Relaxed structures: PuRu2Si2

In PuRu2Si2, one Si atom in 10 was replaced by Ge or In. All runs used one cell of 25 atoms, in which the atoms and the lattice relaxed.

PuRu2Si2 (I4/mmm), spin-polarized, relaxed in PBEsol:
{"group": "I4/mmm", "cell": {"a": 4.098, "c": 9.694}, "sites": [["Pu", "2a", 0, 0, 0], ["Ru", "4d", 0, 0.5, 0.25], ["Si", "4e", 0, 0, 0.3714]]}

Ge substituting for Si in PuRu2Si2 (I4/mmm), 1 in 10, spin-polarized, relaxed in PBEsol:
{"group": "I4", "cell": {"a": 9.177, "c": 9.725}, "sites": [["Ge", "2a", 0, 0, 0.3796], ["Pu", "2a", 0, 0, 0.9991], ["Pu", "8c", 0.1004, 0.6984, 0.5006], ["Ru", "4b", 0, 0.5, 0.2489], ["Ru", "8c", 0.1002, 0.2011, 0.7515], ["Ru", "8c", 0.1004, 0.2011, 0.2466], ["Si", "2a", 0, 0, 0.6367], ["Si", "8c", 0.1006, 0.6994, 0.1275], ["Si", "8c", 0.1009, 0.6987, 0.8706]]}

In substituting for Si in PuRu2Si2 (I4/mmm), 1 in 10, spin-polarized, relaxed in PBEsol:
{"group": "I4", "cell": {"a": 9.233, "c": 9.786}, "sites": [["In", "2a", 0, 0, 0.389], ["Pu", "2a", 0, 0, 0.0059], ["Pu", "8c", 0.1037, 0.6923, 0.5035], ["Ru", "4b", 0, 0.5, 0.249], ["Ru", "8c", 0.0993, 0.2023, 0.7571], ["Ru", "8c", 0.102, 0.206, 0.233], ["Si", "2a", 0, 0, 0.6512], ["Si", "8c", 0.1046, 0.6958, 0.8697], ["Si", "8c", 0.1046, 0.694, 0.1256]]}
